Relaxed structures: TiNbMo6

In TiNbMo6, every Ti atom was replaced by V or Hf. Each began in the structure of TiNbMo6, and the atoms and the lattice relaxed within its symmetry.

TiNbMo6 (P4/mmm), relaxed in rev-vdW-DF2 (VASP):
{"group": "P4/mmm", "cell": {"a": 4.472, "c": 6.311}, "sites": [["Mo", "1b", 0, 0, 0.5], ["Mo", "1c", 0.5, 0.5, 0], ["Mo", "4i", 0, 0.5, 0.2484], ["Nb", "1d", 0.5, 0.5, 0.5], ["Ti", "1a", 0, 0, 0]]}

TiNbMo6 (P4/mmm), relaxed in SCAN (VASP):
{"group": "P4/mmm", "cell": {"a": 4.469, "c": 6.324}, "sites": [["Mo", "1b", 0, 0, 0.5], ["Mo", "1c", 0.5, 0.5, 0], ["Mo", "4i", 0, 0.5, 0.2491], ["Nb", "1d", 0.5, 0.5, 0.5], ["Ti", "1a", 0, 0, 0]]}

VNbMo6 (P4/mmm), relaxed in rev-vdW-DF2 (VASP):
{"group": "P4/mmm", "cell": {"a": 4.442, "c": 6.296}, "sites": [["Mo", "1b", 0, 0, 0.5], ["Mo", "1c", 0.5, 0.5, 0], ["Mo", "4i", 0, 0.5, 0.245], ["Nb", "1d", 0.5, 0.5, 0.5], ["V", "1a", 0, 0, 0]]}

HfNbMo6 (P4/mmm), relaxed in PBEsol (our DFT code):
{"group": "P4/mmm", "cell": {"a": 4.493, "c": 6.351}, "sites": [["Hf", "1a", 0, 0, 0], ["Mo", "1b", 0, 0, 0.5], ["Mo", "1c", 0.5, 0.5, 0], ["Mo", "4i", 0, 0.5, 0.2539], ["Nb", "1d", 0.5, 0.5, 0.5]]}

HfNbMo6 (P4/mmm), relaxed in rev-vdW-DF2 (VASP):
{"group": "P4/mmm", "cell": {"a": 4.519, "c": 6.386}, "sites": [["Hf", "1a", 0, 0, 0], ["Mo", "1b", 0, 0, 0.5], ["Mo", "1c", 0.5, 0.5, 0], ["Mo", "4i", 0, 0.5, 0.2535], ["Nb", "1d", 0.5, 0.5, 0.5]]}

HfNbMo6 (P4/mmm), relaxed in SCAN (VASP):
{"group": "P4/mmm", "cell": {"a": 4.513, "c": 6.381}, "sites": [["Hf", "1a", 0, 0, 0], ["Mo", "1b", 0, 0, 0.5], ["Mo", "1c", 0.5, 0.5, 0], ["Mo", "4i", 0, 0.5, 0.2522], ["Nb", "1d", 0.5, 0.5, 0.5]]}
